Relaxed structures: Zr2Ir6B

In Zr2Ir6B, one Zr atom in 8 was replaced by Sc or W. All runs used one cell of 36 atoms, in which the atoms and the lattice relaxed.

Zr2Ir6B (P4/mmm), relaxed in r2SCAN:
{"group": "P4/mmm", "cell": {"a": 4.081, "c": 7.967}, "sites": [["B", "1c", 0.5, 0.5, 0], ["Ir", "2e", 0, 0.5, 0.5], ["Ir", "2f", 0, 0.5, 0], ["Ir", "2h", 0.5, 0.5, 0.261], ["Zr", "2g", 0, 0, 0.263]]}

Zr2Ir6B (P4/mmm), relaxed in PBEsol:
{"group": "P4/mmm", "cell": {"a": 4.062, "c": 7.919}, "sites": [["B", "1c", 0.5, 0.5, 0], ["Ir", "2e", 0, 0.5, 0.5], ["Ir", "2f", 0, 0.5, 0], ["Ir", "2h", 0.5, 0.5, 0.2619], ["Zr", "2g", 0, 0, 0.2623]]}

Zr2Ir6B (P4/mmm), relaxed in HSE06:
{"group": "P4/mmm", "cell": {"a": 4.059, "c": 7.949}, "sites": [["B", "1c", 0.5, 0.5, 0], ["Ir", "2e", 0, 0.5, 0.5], ["Ir", "2f", 0, 0.5, 0], ["Ir", "2h", 0.5, 0.5, 0.2604], ["Zr", "2g", 0, 0, 0.2636]]}

Zr2Ir6B (P4/mmm), relaxed in HISS:
{"group": "P4/mmm", "cell": {"a": 4.041, "c": 7.946}, "sites": [["B", "1c", 0.5, 0.5, 0], ["Ir", "2e", 0, 0.5, 0.5], ["Ir", "2f", 0, 0.5, 0], ["Ir", "2h", 0.5, 0.5, 0.2595], ["Zr", "2g", 0, 0, 0.2641]]}

Sc substituting for Zr in Zr2Ir6B (P4/mmm), 1 in 8, relaxed in r2SCAN:
{"group": "I4mm", "cell": {"a": 8.155, "c": 15.915}, "sites": [["B", "8c", 0.2497, 0.2497, 0.0008], ["Ir", "8c", 0.2496, 0.2496, 0.6308], ["Ir", "8c", 0.25, 0.25, 0.3697], ["Ir", "8d", 0, 0.2496, 0.75], ["Ir", "8d", 0, 0.2499, 0.4997], ["Ir", "8d", 0, 0.2502, 0.2499], ["Ir", "8d", 0, 0.2506, 0.9994], ["Sc", "2a", 0, 0, 0.1306], ["Zr", "2a", 0, 0, 0.3679], ["Zr", "2a", 0, 0, 0.6312], ["Zr", "2a", 0, 0, 0.869], ["Zr", "4b", 0, 0.5, 0.1314], ["Zr", "4b", 0, 0.5, 0.3681]]}

Sc substituting for Zr in Zr2Ir6B (P4/mmm), 1 in 8, relaxed in PBEsol:
{"group": "I4mm", "cell": {"a": 8.118, "c": 15.818}, "sites": [["B", "8c", 0.2498, 0.2498, 0.0008], ["Ir", "8c", 0.2496, 0.2496, 0.6313], ["Ir", "8c", 0.2499, 0.2499, 0.3692], ["Ir", "8d", 0, 0.2497, 0.75], ["Ir", "8d", 0, 0.2499, 0.4998], ["Ir", "8d", 0, 0.2502, 0.2499], ["Ir", "8d", 0, 0.2505, 0.9995], ["Sc", "2a", 0, 0, 0.1305], ["Zr", "2a", 0, 0, 0.3683], ["Zr", "2a", 0, 0, 0.6309], ["Zr", "2a", 0, 0, 0.8694], ["Zr", "4b", 0, 0.5, 0.131], ["Zr", "4b", 0, 0.5, 0.3686]]}

Sc substituting for Zr in Zr2Ir6B (P4/mmm), 1 in 8, relaxed in HSE06:
{"group": "I4mm", "cell": {"a": 8.112, "c": 15.877}, "sites": [["B", "8c", 0.2497, 0.2497, 0.0008], ["Ir", "8c", 0.2494, 0.2494, 0.6305], ["Ir", "8c", 0.2499, 0.2499, 0.37], ["Ir", "8d", 0, 0.2496, 0.7501], ["Ir", "8d", 0, 0.25, 0.4998], ["Ir", "8d", 0, 0.2504, 0.25], ["Ir", "8d", 0, 0.2508, 0.9994], ["Sc", "2a", 0, 0, 0.1308], ["Zr", "2a", 0, 0, 0.3676], ["Zr", "2a", 0, 0, 0.6315], ["Zr", "2a", 0, 0, 0.8688], ["Zr", "4b", 0, 0.5, 0.1318], ["Zr", "4b", 0, 0.5, 0.3679]]}

Sc substituting for Zr in Zr2Ir6B (P4/mmm), 1 in 8, relaxed in HISS:
{"group": "I4mm", "cell": {"a": 8.078, "c": 15.861}, "sites": [["B", "8c", 0.2497, 0.2497, 0.0007], ["Ir", "8c", 0.2494, 0.2494, 0.63], ["Ir", "8c", 0.25, 0.25, 0.3704], ["Ir", "8d", 0, 0.2496, 0.75], ["Ir", "8d", 0, 0.2501, 0.4998], ["Ir", "8d", 0, 0.2503, 0.25], ["Ir", "8d", 0, 0.2508, 0.9994], ["Sc", "2a", 0, 0, 0.131], ["Zr", "2a", 0, 0, 0.3674], ["Zr", "2a", 0, 0, 0.6317], ["Zr", "2a", 0, 0, 0.8685], ["Zr", "4b", 0, 0.5, 0.132], ["Zr", "4b", 0, 0.5, 0.3677]]}

W substituting for Zr in Zr2Ir6B (P4/mmm), 1 in 8, relaxed in r2SCAN:
{"group": "I4mm", "cell": {"a": 8.143, "c": 15.916}, "sites": [["B", "8c", 0.2497, 0.2497, 0.4972], ["Ir", "8c", 0.2447, 0.2447, 0.1298], ["Ir", "8c", 0.2497, 0.2497, 0.3684], ["Ir", "8d", 0, 0.2419, 0.2474], ["Ir", "8d", 0, 0.2438, 0.0043], ["Ir", "8d", 0, 0.2509, 0.7493], ["Ir", "8d", 0, 0.2522, 0.5017], ["W", "2a", 0, 0, 0.1348], ["Zr", "2a", 0, 0, 0.3717], ["Zr", "2a", 0, 0, 0.6315], ["Zr", "2a", 0, 0, 0.8672], ["Zr", "4b", 0, 0.5, 0.1319], ["Zr", "4b", 0, 0.5, 0.3691]]}

W substituting for Zr in Zr2Ir6B (P4/mmm), 1 in 8, relaxed in PBEsol:
{"group": "I4mm", "cell": {"a": 8.108, "c": 15.823}, "sites": [["B", "8c", 0.2497, 0.2497, 0.4973], ["Ir", "8c", 0.245, 0.245, 0.1303], ["Ir", "8c", 0.2497, 0.2497, 0.3679], ["Ir", "8d", 0, 0.2424, 0.2477], ["Ir", "8d", 0, 0.244, 0.0042], ["Ir", "8d", 0, 0.2509, 0.7492], ["Ir", "8d", 0, 0.2523, 0.5016], ["W", "2a", 0, 0, 0.1341], ["Zr", "2a", 0, 0, 0.372], ["Zr", "2a", 0, 0, 0.6311], ["Zr", "2a", 0, 0, 0.8676], ["Zr", "4b", 0, 0.5, 0.1316], ["Zr", "4b", 0, 0.5, 0.3694]]}

W substituting for Zr in Zr2Ir6B (P4/mmm), 1 in 8, relaxed in HSE06:
{"group": "I4mm", "cell": {"a": 8.1, "c": 15.878}, "sites": [["B", "8c", 0.2498, 0.2498, 0.4978], ["Ir", "8c", 0.2445, 0.2445, 0.1296], ["Ir", "8c", 0.2498, 0.2498, 0.369], ["Ir", "8d", 0, 0.2418, 0.2474], ["Ir", "8d", 0, 0.2443, 0.0037], ["Ir", "8d", 0, 0.2508, 0.7493], ["Ir", "8d", 0, 0.2517, 0.5014], ["W", "2a", 0, 0, 0.136], ["Zr", "2a", 0, 0, 0.3713], ["Zr", "2a", 0, 0, 0.6319], ["Zr", "2a", 0, 0, 0.8669], ["Zr", "4b", 0, 0.5, 0.132], ["Zr", "4b", 0, 0.5, 0.3688]]}

W substituting for Zr in Zr2Ir6B (P4/mmm), 1 in 8, relaxed in HISS:
{"group": "I4mm", "cell": {"a": 8.066, "c": 15.86}, "sites": [["B", "8c", 0.2498, 0.2498, 0.498], ["Ir", "8c", 0.2443, 0.2443, 0.1293], ["Ir", "8c", 0.2498, 0.2498, 0.3694], ["Ir", "8d", 0, 0.2418, 0.2472], ["Ir", "8d", 0, 0.2446, 0.0034], ["Ir", "8d", 0, 0.2507, 0.7493], ["Ir", "8d", 0, 0.2512, 0.5012], ["W", "2a", 0, 0, 0.1369], ["Zr", "2a", 0, 0, 0.3711], ["Zr", "2a", 0, 0, 0.632], ["Zr", "2a", 0, 0, 0.8669], ["Zr", "4b", 0, 0.5, 0.1321], ["Zr", "4b", 0, 0.5, 0.3687]]}
